Relaxed structures: VRh

In VRh, every V atom was replaced by Ti or Mo. Each began in the structure of VRh, and the atoms and the lattice relaxed within its symmetry.

VRh (Cmcm), relaxed in PBEsol (our DFT code):
{"group": "Cmcm", "cell": {"a": 6.903, "b": 7.652, "c": 4.007}, "sites": [["Rh", "8g", 0.2169, 0.376, 0.75], ["V", "4c", 0, 0.093, 0.75], ["V", "4c", 0, 0.3299, 0.25]]}

VRh (Cmcm), relaxed in rev-vdW-DF2 (VASP):
{"group": "Cmcm", "cell": {"a": 6.957, "b": 7.693, "c": 4.03}, "sites": [["Rh", "8g", 0.217, 0.376, 0.75], ["V", "4c", 0, 0.0927, 0.75], ["V", "4c", 0, 0.33, 0.25]]}

VRh (Cmcm), relaxed in r2SCAN+SOC (our DFT code):
{"group": "Cmcm", "cell": {"a": 6.915, "b": 7.701, "c": 4.041}, "sites": [["Rh", "8g", 0.216, 0.3758, 0.75], ["V", "4c", 0, 0.0914, 0.75], ["V", "4c", 0, 0.33, 0.25]]}

VRh (Cmcm), relaxed in TM (VASP):
{"group": "Cmcm", "cell": {"a": 6.973, "b": 7.689, "c": 4.016}, "sites": [["Rh", "8g", 0.2201, 0.3756, 0.75], ["V", "4c", 0, 0.0938, 0.75], ["V", "4c", 0, 0.3378, 0.25]]}

VRh (Cmcm), relaxed in HSE06 (our DFT code):
{"group": "Cmcm", "cell": {"a": 6.877, "b": 7.658, "c": 4.025}, "sites": [["Rh", "8g", 0.2142, 0.3755, 0.75], ["V", "4c", 0, 0.0878, 0.75], ["V", "4c", 0, 0.329, 0.25]]}

VRh (Cmcm), relaxed in HSEsol (our DFT code):
{"group": "Cmcm", "cell": {"a": 6.831, "b": 7.598, "c": 3.992}, "sites": [["Rh", "8g", 0.2143, 0.3756, 0.75], ["V", "4c", 0, 0.0883, 0.75], ["V", "4c", 0, 0.3285, 0.25]]}

TiRh (Cmcm), relaxed in r2SCAN (our DFT code):
{"group": "Cmcm", "cell": {"a": 6.798, "b": 8.197, "c": 4.224}, "sites": [["Rh", "8g", 0.228, 0.3756, 0.75], ["Ti", "4c", 0, 0.1104, 0.75], ["Ti", "4c", 0, 0.3585, 0.25]]}

TiRh (Cmcm), relaxed in PBEsol (our DFT code):
{"group": "Cmcm", "cell": {"a": 6.761, "b": 8.16, "c": 4.183}, "sites": [["Rh", "8g", 0.2291, 0.3757, 0.75], ["Ti", "4c", 0, 0.1107, 0.75], ["Ti", "4c", 0, 0.3589, 0.25]]}

TiRh (Cmcm), relaxed in r2SCAN+SOC (our DFT code):
{"group": "Cmcm", "cell": {"a": 6.798, "b": 8.2, "c": 4.224}, "sites": [["Rh", "8g", 0.2281, 0.3756, 0.75], ["Ti", "4c", 0, 0.1104, 0.75], ["Ti", "4c", 0, 0.3585, 0.25]]}

TiRh (Cmcm), relaxed in HSE06 (our DFT code):
{"group": "Cmcm", "cell": {"a": 6.822, "b": 8.116, "c": 4.216}, "sites": [["Rh", "8g", 0.2242, 0.3757, 0.75], ["Ti", "4c", 0, 0.1089, 0.75], ["Ti", "4c", 0, 0.3569, 0.25]]}

TiRh (Cmcm), relaxed in HSEsol (our DFT code):
{"group": "Cmcm", "cell": {"a": 6.77, "b": 8.049, "c": 4.182}, "sites": [["Rh", "8g", 0.2245, 0.3756, 0.75], ["Ti", "4c", 0, 0.1086, 0.75], ["Ti", "4c", 0, 0.3565, 0.25]]}

MoRh (Cmmm), relaxed in r2SCAN (our DFT code):
{"group": "Cmmm", "cell": {"a": 3.856, "b": 3.862, "c": 3.892}, "sites": [["Mo", "2b", 0, 0.5, 0], ["Rh", "2d", 0, 0, 0.5]]}

MoRh (started in Cmmm), relaxed in PBEsol (our DFT code) (doubtful: it relaxed to a cell whose proportions differ from the given one's by over 8%):
{"group": "P4/mmm", "cell": {"a": 2.715, "c": 3.869}, "sites": [["Mo", "1a", 0, 0, 0], ["Rh", "1d", 0.5, 0.5, 0.5]]}

MoRh (Cmmm), relaxed in rev-vdW-DF2 (VASP):
{"group": "Cmmm", "cell": {"a": 3.858, "b": 3.863, "c": 3.891}, "sites": [["Mo", "2b", 0, 0.5, 0], ["Rh", "2d", 0, 0, 0.5]]}

MoRh (Cmmm), relaxed in r2SCAN+SOC (our DFT code):
{"group": "Cmmm", "cell": {"a": 3.857, "b": 3.862, "c": 3.893}, "sites": [["Mo", "2b", 0, 0.5, 0], ["Rh", "2d", 0, 0, 0.5]]}

MoRh (Cmmm), relaxed in TM (VASP):
{"group": "Cmmm", "cell": {"a": 3.857, "b": 3.863, "c": 3.89}, "sites": [["Mo", "2b", 0, 0.5, 0], ["Rh", "2d", 0, 0, 0.5]]}

MoRh (Cmmm), relaxed in HSE06 (our DFT code):
{"group": "Cmmm", "cell": {"a": 3.828, "b": 3.833, "c": 3.88}, "sites": [["Mo", "2b", 0, 0.5, 0], ["Rh", "2d", 0, 0, 0.5]]}

MoRh (Cmmm), relaxed in HSEsol (our DFT code):
{"group": "Cmmm", "cell": {"a": 3.804, "b": 3.808, "c": 3.855}, "sites": [["Mo", "2b", 0, 0.5, 0], ["Rh", "2d", 0, 0, 0.5]]}

TiRh (Cmcm), held on the lattice of VRh, relaxed in r2SCAN (our DFT code):
{"group": "Cmcm", "cell": {"a": 6.916, "b": 7.701, "c": 4.04}, "sites": [["Rh", "8g", 0.228, 0.3755, 0.75], ["Ti", "4c", 0, 0.1076, 0.75], ["Ti", "4c", 0, 0.3554, 0.25]]}

TiRh (Cmcm), held on the lattice of VRh, relaxed in PBEsol (our DFT code):
{"group": "Cmcm", "cell": {"a": 6.903, "b": 7.652, "c": 4.007}, "sites": [["Rh", "8g", 0.2293, 0.3755, 0.75], ["Ti", "4c", 0, 0.108, 0.75], ["Ti", "4c", 0, 0.3561, 0.25]]}

TiRh (Cmcm), held on the lattice of VRh, relaxed in r2SCAN+SOC (our DFT code):
{"group": "Cmcm", "cell": {"a": 6.915, "b": 7.701, "c": 4.041}, "sites": [["Rh", "8g", 0.2279, 0.3755, 0.75], ["Ti", "4c", 0, 0.1075, 0.75], ["Ti", "4c", 0, 0.3554, 0.25]]}

TiRh (Cmcm), held on the lattice of VRh, relaxed in HSE06 (our DFT code):
{"group": "Cmcm", "cell": {"a": 6.879, "b": 7.658, "c": 4.023}, "sites": [["Rh", "8g", 0.2259, 0.3755, 0.75], ["Ti", "4c", 0, 0.107, 0.75], ["Ti", "4c", 0, 0.3546, 0.25]]}

TiRh (Cmcm), held on the lattice of VRh, relaxed in HSEsol (our DFT code):
{"group": "Cmcm", "cell": {"a": 6.834, "b": 7.598, "c": 3.99}, "sites": [["Rh", "8g", 0.2259, 0.3755, 0.75], ["Ti", "4c", 0, 0.1067, 0.75], ["Ti", "4c", 0, 0.3543, 0.25]]}
